Relaxed structures: BaAl2SiSe6

Biaxial strain was applied to BaAl2SiSe6 in the (010) plane. Positive strain is tensile. Indices refer to the conventional cell of the ordered crystal (P1). The atoms and the rest of the lattice relaxed, so that the only stress is the imposed one.

BaAl2SiSe6 (P1), relaxed in HSE06:
10
Lattice="1.567 -6.2775 -0.007 1.0135 1.2071 6.3785 -6.736 0.015 0.0027" pbc="T T T"
Ba -6.617 -0.1 0.009
Se -3.4 -1.499 0.884
Se 0.235 -3.4 1.737
Al -4.318 -2.981 2.569
Se -3.23 -5.051 2.883
Al -1.011 -4.441 3.468
Se -1.187 -0.102 3.913
Se -4.481 -1.945 4.743
Si -2.332 -1.478 5.312
Se -1.157 -3.389 5.622

BaAl2SiSe6 (P1), -1.2% biaxial strain in the (010) plane, relaxed in HSE06:
10
Lattice="1.547 -6.2029 0.0123 1.0104 1.1748 6.4216 -6.656 0.0133 -0.0062" pbc="T T T"
Ba -6.574 -0.092 -0.002
Se -3.342 -1.463 0.89
Se 0.226 -3.356 1.757
Al -4.256 -2.935 2.589
Se -3.194 -5.012 2.902
Al -0.988 -4.406 3.502
Se -1.143 -0.132 3.942
Se -4.44 -1.932 4.78
Si -2.294 -1.475 5.361
Se -1.129 -3.388 5.669

BaAl2SiSe6 (P1), -1.2% biaxial strain in the (010) plane, relaxed in PBEsol:
10
Lattice="1.5044 -6.1053 0.0215 0.992 1.149 6.3515 -6.5288 -0.0009 -0.0044" pbc="T T T"
Ba -6.473 -0.09 0.007
Se -3.251 -1.385 0.896
Se 0.182 -3.281 1.689
Al -4.183 -2.883 2.564
Se -3.174 -4.992 2.882
Al -0.967 -4.358 3.464
Se -1.059 -0.172 3.863
Se -4.409 -1.918 4.77
Si -2.244 -1.463 5.313
Se -1.097 -3.389 5.656

BaAl2SiSe6 (P1), -1.2% biaxial strain in the (010) plane, relaxed in r2SCAN:
10
Lattice="1.5335 -6.1985 0.0153 1.0082 1.1725 6.4251 -6.6334 0.0045 -0.0058" pbc="T T T"
Ba -6.574 -0.101 0.023
Se -3.317 -1.467 0.895
Se 0.211 -3.34 1.763
Al -4.246 -2.933 2.593
Se -3.192 -5.013 2.895
Al -0.988 -4.414 3.502
Se -1.132 -0.147 3.932
Se -4.433 -1.933 4.786
Si -2.282 -1.483 5.365
Se -1.123 -3.402 5.672

BaAl2SiSe6 (P1), +1.2% biaxial strain in the (010) plane, relaxed in HSE06:
10
Lattice="1.5846 -6.3538 -0.0278 1.012 1.2395 6.3383 -6.8177 0.0137 0.0176" pbc="T T T"
Ba -6.651 -0.105 0.024
Se -3.464 -1.54 0.883
Se 0.239 -3.445 1.719
Al -4.387 -3.031 2.555
Se -3.27 -5.093 2.868
Al -1.038 -4.477 3.436
Se -1.237 -0.075 3.89
Se -4.529 -1.963 4.71
Si -2.378 -1.483 5.269
Se -1.19 -3.392 5.577

BaAl2SiSe6 (P1), +1.2% biaxial strain in the (010) plane, relaxed in PBEsol:
10
Lattice="1.5409 -6.2538 -0.0242 1.0016 1.2211 6.2587 -6.6874 -0.0009 0.0106" pbc="T T T"
Ba -6.574 -0.103 0.037
Se -3.362 -1.455 0.874
Se 0.2 -3.362 1.643
Al -4.305 -2.974 2.513
Se -3.245 -5.07 2.835
Al -1.015 -4.426 3.387
Se -1.138 -0.108 3.793
Se -4.487 -1.938 4.681
Si -2.315 -1.467 5.202
Se -1.154 -3.393 5.554

BaAl2SiSe6 (P1), +1.2% biaxial strain in the (010) plane, relaxed in r2SCAN:
10
Lattice="1.5708 -6.3493 -0.0255 1.0165 1.2397 6.3359 -6.7945 0.0046 0.0108" pbc="T T T"
Ba -6.668 -0.117 0.048
Se -3.434 -1.54 0.879
Se 0.23 -3.426 1.721
Al -4.371 -3.027 2.549
Se -3.265 -5.095 2.858
Al -1.035 -4.485 3.43
Se -1.217 -0.089 3.867
Se -4.516 -1.961 4.705
Si -2.358 -1.49 5.261
Se -1.178 -3.407 5.573

BaAl2SiSe6 (P1), +2.4% biaxial strain in the (010) plane, relaxed in HSE06:
10
Lattice="1.6034 -6.429 -0.0416 1.0101 1.2653 6.3017 -6.8985 0.0139 0.032" pbc="T T T"
Ba -6.681 -0.099 0.041
Se -3.529 -1.582 0.886
Se 0.245 -3.499 1.706
Al -4.455 -3.081 2.545
Se -3.309 -5.136 2.857
Al -1.063 -4.518 3.411
Se -1.288 -0.053 3.873
Se -4.577 -1.982 4.683
Si -2.424 -1.492 5.231
Se -1.222 -3.398 5.537

BaAl2SiSe6 (P1), +2.4% biaxial strain in the (010) plane, relaxed in PBEsol:
10
Lattice="1.5592 -6.3279 -0.0508 0.9988 1.259 6.2165 -6.7667 -0.0008 0.0258" pbc="T T T"
Ba -6.612 -0.108 0.061
Se -3.42 -1.494 0.869
Se 0.203 -3.399 1.62
Al -4.372 -3.019 2.494
Se -3.285 -5.109 2.814
Al -1.044 -4.457 3.35
Se -1.185 -0.075 3.765
Se -4.53 -1.949 4.644
Si -2.357 -1.467 5.154
Se -1.187 -3.393 5.505

BaAl2SiSe6 (P1), +2.4% biaxial strain in the (010) plane, relaxed in r2SCAN:
10
Lattice="1.5894 -6.4245 -0.0451 1.0156 1.2714 6.2953 -6.8751 0.0047 0.0241" pbc="T T T"
Ba -6.704 -0.12 0.069
Se -3.495 -1.579 0.877
Se 0.235 -3.47 1.703
Al -4.437 -3.075 2.534
Se -3.305 -5.136 2.843
Al -1.061 -4.521 3.398
Se -1.266 -0.062 3.841
Se -4.562 -1.977 4.671
Si -2.402 -1.495 5.215
Se -1.21 -3.409 5.527

BaAl2SiSe6 (P1), +2.4% biaxial strain in the (010) plane, other dimensions held, relaxed in HSE06:
10
Lattice="1.6034 -6.4291 -0.0067 1.0375 1.2358 6.3787 -6.8985 0.0138 0.0036" pbc="T T T"
Se -3.546 -1.586 0.89
Se 0.27 -3.543 1.759
Al -4.437 -3.09 2.574
Se -3.285 -5.14 2.898
Al -1.041 -4.543 3.476
Se -1.273 -0.076 3.942
Se -4.56 -1.996 4.726
Si -2.41 -1.512 5.301
Se -1.204 -3.418 5.604
Ba -5.646 1.155 6.358

BaAl2SiSe6 (P1), +2.4% biaxial strain in the (010) plane, other dimensions held, relaxed in PBEsol:
10
Lattice="1.5592 -6.328 -0.0006 1.023 1.2139 6.3039 -6.7667 -0.0009 0.0006" pbc="T T T"
Se -3.442 -1.498 0.886
Se 0.226 -3.458 1.683
Al -4.357 -3.031 2.538
Se -3.264 -5.119 2.87
Al -1.022 -4.493 3.43
Se -1.173 -0.11 3.852
Se -4.518 -1.971 4.705
Si -2.347 -1.498 5.245
Se -1.169 -3.422 5.587
Ba -5.583 1.124 6.302

BaAl2SiSe6 (P1), +2.4% biaxial strain in the (010) plane, other dimensions held, relaxed in r2SCAN:
10
Lattice="1.5894 -6.4246 -0.0044 1.0393 1.2353 6.3781 -6.8751 0.0047 -0.0003" pbc="T T T"
Ba -6.7 -0.103 0.01
Se -3.513 -1.584 0.887
Se 0.258 -3.52 1.761
Al -4.421 -3.085 2.571
Se -3.283 -5.143 2.891
Al -1.041 -4.549 3.471
Se -1.254 -0.09 3.92
Se -4.549 -1.994 4.723
Si -2.392 -1.519 5.296
Se -1.196 -3.433 5.603
